Computed properties of Cs2AuCl (Fm-3m)

The starting structure is a calculated one from the Alexandria database (agm002660378).

Method
We optimised the atoms and lattice with plane-wave HSE06 in VASP, keeping the symmetry. We then ran RPA@r2SCAN (VASP) on the result. For comparison we relaxed it with r2SCAN (VASP) and the machine-learned potential PET-OMat-S.

Computing times, on virtual CPUs of a shared Intel Xeon server
Method | k-points | One run
HSE06 (VASP) | 4×4×4 | not given
r2SCAN (VASP) | 6×6×6 | not given
rSCAN (GPAW) | 6×6×6 | 2.4 min on 2 CPUs
HSEsol (VASP) | 3×3×3 | not given
RPA@r2SCAN (VASP) | n/a | not given
PET-OMat-S | n/a | under 1 s on 1 CPU
One run is the wall time to compute the 4-atom cell from scratch, at fixed geometry with those k-points, plus any analysis of its bands, orbitals and charges, which differs between methods. Semilocal runs correct the energies, forces and stresses of HSE06 (VASP) and HSEsol (VASP) for a coarse k-mesh, and a single run's time leaves them out. The RPA's time for a cell covers about twenty starts of its program, on the primitive cell and several k-meshes, which count as one run.

The RPA's numerical error is about 5 meV per atom in a crystal with a clear gap and 15 in one without, or at times three times that, so it doesn't resolve smaller differences.

Structure
The crystal is cubic (Fm-3m). Its primitive cell in POSCAR format:
Cs2AuCl
1.0
0 4.2956 4.2956
4.2956 0 4.2956
4.2956 4.2956 0
Cl Cs Au
1 2 1
Direct
0.5 0.5 0.5
0.25 0.25 0.25
0.75 0.75 0.75
0 0 0

Properties
Property | Method and value
Band gap (eV) | HSE06 gives 3.83, r2SCAN gives 3.61
Formation energy (eV/atom) | HSE06 gives −1.122, r2SCAN gives −1.276, RPA@r2SCAN gives −1.303, PET-OMat-S gives −1.185
Volume per atom (Å³) | HSE06 gives 39.63, r2SCAN gives 37.70, PET-OMat-S gives 40.05
Bulk modulus (GPa) | PET-OMat-S gives 12
Harmonic-mean electron mass (m_e) | r2SCAN gives 0.437
Harmonic-mean hole mass (m_e) | r2SCAN gives 2.03
Shear modulus (GPa) | PET-OMat-S gives 6

In HSE06 the gap is indirect; the valence edge is mainly Au s. LDA in the program GPAW disagrees on the volume per atom, giving 32.66 Å³. Local-orbital PBEsol in the program SIESTA disagrees on the volume per atom, giving 34.27 Å³.

Stability
At 0 K, PBEsol in the program Quantum ESPRESSO finds no imaginary vibration at the zone centre.